Crystal record: ZrNbCN (P21/m)

ZrNbCN was modelled from TiNbCN (P21/m; itself made from TiN by substitution) by replacing Ti by Zr.

How was it computed?
The geometry is from r2SCAN (our DFT code, 500 eV cutoff) under symmetry constraints. Values from PBEsol (our DFT code) follow a separate relaxation.

Computing times, on virtual CPUs of a shared AMD EPYC server
Method | k-points | One run
r2SCAN (our DFT code) | 8×13×8 | 2.1 min on 1 CPU
PBEsol (our DFT code) | 8×13×8 | 65 s on 1 CPU
OFR2 (VASP) | 8×13×8 | not given
r2SCAN+D3(BJ)-ATM (our DFT code) | 8×13×8 | 86 s on 1 CPU
HSE06 (our DFT code) | 7×11×7 | 81 s on 6 CPUs
HISS (our DFT code) | 7×11×7 | 87 s on 6 CPUs
PBEsol+DMFT (w2dynamics) | 10×6×6 | not given
One run is the wall time to compute the 8-atom cell from scratch, at fixed geometry with those k-points, plus any analysis of its bands, orbitals and charges, which differs between methods. DMFT's k-points and times are for primitive cells, which can have fewer atoms, and one run covers its bands and all the iterations of its loop.

The formation energy's elemental references include diamond-cubic C. The resistivity is only the part that phonons cause in a perfect, ordered crystal, by the Boltzmann equation with harmonic phonons and no thermal expansion. In tests, half of 74 compounds measured 1.1 to 2 times r2SCAN's value, or 1.2 to 2.1 times PBEsol's, in part from their defects. A quarter measured more, carbides often several times as much, and a few about a third less than was computed. The mean over directions is the inverse of the mean conductivity, and is near a polycrystal's value.

Where are the atoms?
The crystal is monoclinic (P21/m). Its primitive cell in JSON:
{"lattice_angstrom": [[5.5951, 0.0, 0.0013], [0.0, 3.208, 0.0], [-1.8638, 0.0, 5.2395]], "species": ["C", "C", "N", "N", "Zr", "Zr", "Nb", "Nb"], "fractional": [[0.9979, 0.75, 0.7433], [0.0021, 0.25, 0.2567], [0.4958, 0.25, 0.7419], [0.5042, 0.75, 0.2581], [0.7526, 0.75, 0.9983], [0.2474, 0.25, 0.0017], [0.7667, 0.25, 0.502], [0.2333, 0.75, 0.498]]}

What does the calculation predict?
Property | r2SCAN | PBEsol
Formation energy (eV/atom) | −1.266 | −1.217
Volume per atom (Å³) | 11.76 | 11.48
Resistivity from phonons at 300 K (mean over directions), in μΩ cm | 28.3 | 21.2
Bulk modulus (GPa) | n/a | 283

It has no band gap in r2SCAN, and the states at the Fermi level are mainly Nb d and Zr d. It has none in HSE06 or HISS either. Dynamical mean-field theory (PBEsol+DMFT in w2dynamics; U = 3.1 eV and J = 0.48 eV on Nb d; a static U of 6 eV on N p) describes the paramagnet at 600 K. Such results depend on U and J, and some true Mott insulators stay metals. The paramagnet is a Fermi liquid. It has a mass enhancement of 1.1 and no large unscreened d moment.

What is known of its stability?
At 0 K, r2SCAN finds no imaginary vibration in a supercell of 128 atoms.